Computed properties of ZrTi2Nb6 (C2/m)

The starting structure is a calculated one from the Alexandria database (agm005649698).

Method
Structure relaxed by PBEsol in a DFT program. Relaxed separately: the hybrid HSE06, the machine-learned potential PET-OMat-S and r2SCAN.

Computing times, on virtual CPUs of a shared AMD EPYC server
Method | k-points | One run
PBEsol | 8×8×5 | 85 s on 1 CPU
r2SCAN | 8×8×5 | 76 s on 1 CPU
HSE06 | 8×8×5 | 2.4 min on 8 CPUs
HISS | 8×8×5 | 2.7 min on 8 CPUs
PET-OMat-S | n/a | under 1 s on 1 CPU
One run is the wall time to compute the 9-atom cell from scratch, at fixed geometry with those k-points, plus any analysis of its bands, orbitals and charges, which differs between methods.

HSE06 tends to make a metal's bands too wide and its moments too large, so a GGA is often nearer to measurement. The density of states is a broadened average over interpolated bands, and can be 20% or more from the value at the Fermi level itself.

Structure
The crystal is monoclinic (C2/m). Its primitive cell in POSCAR format:
ZrTi2Nb6
1.0
4.942 -2.307 0.0028
4.942 2.307 0.0028
-1.6682 0 6.9916
Ti Zr Nb
2 1 6
Direct
0.1156 0.1156 0.6593
0.8844 0.8844 0.3407
0 0 0
0.223 0.223 0.3371
0.777 0.777 0.6629
0.3274 0.3274 0.0083
0.6726 0.6726 0.9917
0.437 0.437 0.6603
0.563 0.563 0.3397

Properties
Formation energy (eV/atom): PBEsol gives 0.038, HSE06 gives 0.074, PET-OMat-S gives 0.039, r2SCAN gives 0.049
Volume per atom (Å³): PBEsol gives 17.72, HSE06 gives 18.22, PET-OMat-S gives 18.53, r2SCAN gives 18.32
Bulk modulus (GPa): PBEsol gives 150, PET-OMat-S gives 131, r2SCAN gives 144
Density of states at E_F (states/eV per atom): PBEsol gives 1.63, HSE06 gives 1.08, r2SCAN gives 1.56
Shear modulus (GPa): PBEsol gives 25, PET-OMat-S gives 20, r2SCAN gives 26
Debye temperature from elasticity (K): PBEsol gives 235, PET-OMat-S gives 208, r2SCAN gives 239

It has no band gap in PBEsol, and the states at the Fermi level are mainly Nb d and Ti d. It has none in HSE06 or HISS either.

Stability
At 0 K, PBEsol finds no imaginary vibration at the zone centre. In PBEsol it is unstable against its elements.